Crystal record: WPtHg (P4/nmm)

WPtHg was built from WPtAg (P4/nmm) by replacing Ag by Hg.

How was it computed?
The DFT code relaxed the cell in PBEsol, with the DFT code's soft PAW datasets, plane waves to 420 eV, Gaussian smearing of 0.1 eV. A copy was also relaxed with the hybrid HSE06, the machine-learned potential MACE-MPA-0 and r2SCAN.

Computing times, on virtual CPUs of a shared AMD EPYC server
Method | k-points | One run
PBEsol | 14×14×3 | 45 s on 1 CPU
r2SCAN | 14×14×3 | 35 s on 1 CPU
HSE06 | 11×11×3 | 1.7 min on 6 CPUs
HISS | 11×11×3 | 1.8 min on 6 CPUs
MACE-MPA-0 | n/a | under 1 s on 1 CPU
One run is the wall time to compute the 6-atom cell from scratch, at fixed geometry with those k-points, plus any analysis of its bands, orbitals and charges, which differs between methods.

A machine-learned potential finds that this structure, once disturbed, distorts and gains at least 24 meV per atom. HSE06 tends to make a metal's bands too wide and its moments too large, so a GGA is often nearer to measurement. The density of states is a broadened average over interpolated bands, and can be 20% or more from the value at the Fermi level itself.

Where are the atoms?
The crystal is tetragonal (P4/nmm). Its primitive cell in POSCAR format:
WPtHg
1.0
-2.7946 0 0
0 -2.7946 0
0 0 13.1386
Hg W Pt
2 2 2
Direct
0.5 0 0.3965
0 0.5 0.6035
0.5 0 0.0823
0 0.5 0.9177
0.5 0 0.7772
0 0.5 0.2228

What does the calculation predict?
Property | Method and value
Formation energy (eV/atom) | PBEsol gives −0.076, HSE06 gives −0.071, MACE-MPA-0 gives −0.028, r2SCAN gives −0.031
Volume per atom (Å³) | PBEsol gives 17.10, HSE06 gives 17.37, MACE-MPA-0 gives 17.86, r2SCAN gives 17.61
Density of states at E_F (states/eV per atom) | PBEsol gives 0.47, HSE06 gives 0.37, r2SCAN gives 0.47
Highest phonon at Γ (cm⁻¹) | PBEsol gives 214, HSE06 gives 223, MACE-MPA-0 gives 170, r2SCAN gives 213

It has no band gap in PBEsol, and the states at the Fermi level are mainly W d and Pt d. It has none in HSE06 or HISS either.

What is known of its stability?
At 0 K, PBEsol finds a vibration that is very soft or unstable.